Computed properties of K2AuF4 (C2/m)

This crystal was built from Li2AgF4 (P2/c) by replacing Li by K, then relaxing it anew from a structure of space group P2/c, then replacing Ag by Au.

How was it computed?
Structure relaxed by PBE in our DFT code. Relaxed separately: the machine-learned potential SevenNet-l3i5.

Computing times, on virtual CPUs of a shared Intel Xeon (Granite Rapids) server
Method | k-points | One run
PBE (our DFT code) | 10×10×10 | 2.1 min on 2 CPUs
r2SCAN (our DFT code) | 10×10×10 | 3.6 min on 1 CPU
SevenNet-l3i5 | n/a | under 1 s on 1 CPU
One run is the wall time to compute the 7-atom cell from scratch, at fixed geometry with those k-points, plus any analysis of its bands, orbitals and charges, which differs between methods.

A machine-learned potential finds that this structure, once disturbed, distorts and gains at least 86 meV per atom. Relaxed with PBE (GPAW) in place of PBE (our DFT code), this cell has a mean distance from the Ag site to its 2 nearest neighbours of 2.05 Å in place of 2.02 Å, so its geometry is uncertain. The density of states is a broadened average over interpolated bands, and can be 20% or more from the value at the Fermi level itself.

Where are the atoms?
The crystal is monoclinic (C2/m). Its primitive cell in extended XYZ format, in Å:
7
Lattice="0 -3.6405 0 -3.5459 1.8203 -5.1289 3.0494 1.8203 -5.6188" pbc="T T T"
K -2.163 -0.91 -6.217
K 1.667 0.91 -4.531
F -0.695 0.91 -7.758
F 1.724 -0.91 -6.43
F 0.199 -0.91 -2.99
F -2.221 0.91 -4.318
Au -1.773 -0.91 -2.564

What is known of its stability?
At 0 K, SevenNet-l3i5 finds it unstable, with imaginary vibration at the zone centre (down to 85i cm⁻¹).

What does the calculation predict?
Formation energy (eV/atom): PBE gives −1.908, SevenNet-l3i5 gives −1.989
Volume per atom (Å³): PBE gives 18.50, SevenNet-l3i5 gives 18.53
Density of states at E_F (states/eV per atom): PBE gives 0.50

It has no band gap in PBE, and the states at the Fermi level are mainly Au d and F p.